Relaxed structures: CdAl2S4

One point defect at a time was put into CdAl2S4: Al vacancy (site 1 of 2); Cd vacancy. The perfect cell has 35 atoms. Its lattice was held, and the atoms relaxed.

A neutral Al vacancy (site 1 of 2) in CdAl2S4 (I-4), 35-atom cell, spin-polarized, relaxed in PBEsol (VASP):
{"group": "I-4", "cell": {"a": 12.348, "c": 10.145}, "sites": [["Al", "2c", 0, 0.5, 0.25], ["Al", "8g", 0.0926, 0.8041, 0.7584], ["Al", "8g", 0.1059, 0.3101, 0.005], ["Cd", "2d", 0, 0.5, 0.75], ["Cd", "8g", 0.0971, 0.8034, 0.2323], ["S", "8g", 0.0388, 0.0885, 0.3615], ["S", "8g", 0.0405, 0.1633, 0.905], ["S", "8g", 0.0452, 0.6341, 0.1111], ["S", "8g", 0.0488, 0.6683, 0.6154], ["S", "8g", 0.2434, 0.756, 0.8738]]}

A neutral Cd vacancy in CdAl2S4 (I-4), 35-atom cell, spin-polarized, relaxed in PBEsol (VASP):
{"group": "I-4", "cell": {"a": 12.348, "c": 10.145}, "sites": [["Al", "2b", 0, 0, 0.5], ["Al", "2d", 0, 0.5, 0.75], ["Al", "8g", 0.0967, 0.8032, 0.2435], ["Al", "8g", 0.1026, 0.2991, 0.0011], ["Cd", "8g", 0.0994, 0.2997, 0.4988], ["S", "8g", 0.0367, 0.6537, 0.1358], ["S", "8g", 0.0471, 0.1367, 0.3622], ["S", "8g", 0.0572, 0.1504, 0.8847], ["S", "8g", 0.0623, 0.6459, 0.6379], ["S", "8g", 0.2414, 0.7421, 0.3606]]}
